Relaxed structures: B4P3N

In B4P3N, every B atom was replaced by Al, Ga or In. Each began in the structure of B4P3N, and the atoms and the lattice relaxed within its symmetry.

Al4P3N (P-43m), relaxed in PBE (Quantum ESPRESSO):
{"group": "P-43m", "cell": {"a": 5.213}, "sites": [["Al", "4e", 0.2225, 0.2225, 0.7775], ["N", "1a", 0, 0, 0], ["P", "3c", 0, 0.5, 0.5]]}
